Relaxed structures: EuI2

Films of EuI2 were cut with (001) or (010) faces. Each has the bulk's composition, and bare surfaces. The in-plane lattice was held at the bulk's, and all atoms relaxed.

EuI2 (P21/c), spin-polarized, relaxed in PBEsol:
{"group": "P2_1/c", "cell": {"a": 7.43, "b": 8.106, "c": 7.77, "beta": 98.24}, "sites": [["Eu", "4e", 0.2092, 0.5552, 0.808], ["I", "4e", 0.081, 0.2268, 0.0042], ["I", "4e", 0.4031, 0.611, 0.2105]]}

The (001) surface of EuI2 (P21/c), 7.7 Å film, spin-polarized, relaxed in PBEsol:
12
Lattice="7.4298 0 0 0 8.1057 0 0 0 20.0814" pbc="T T F"
I 4.137 0.537 6.431
Eu 1.439 7.88 7.518
I 6.512 5.948 8.033
I 7.279 2.308 8.066
Eu 5.17 0.372 9.557
I 3.47 3.219 9.671
I 2.287 7.272 10.41
Eu 0.587 4.425 10.524
I 6.675 1.895 12.048
I 5.907 6.361 12.015
Eu 4.318 3.827 12.563
I 1.62 4.59 13.65

The (010) surface of EuI2 (P21/c), 8.1 Å film, spin-polarized, relaxed in PBEsol:
12
Lattice="7.7698 0.0007 0 -1.0655 7.353 0 0 0 20.2095" pbc="T T F"
I 1.551 4.553 6.846
Eu 4.219 6.031 7.218
I 7.63 0.658 7.822
I 3.663 0.986 8.431
I 5.605 4.298 9.297
Eu 0.626 5.979 9.571
Eu 6.079 1.374 10.638
I 1.099 3.056 10.913
I 3.042 6.368 11.779
I -0.925 6.696 12.388
Eu 2.485 1.323 12.992
I 5.153 2.801 13.363
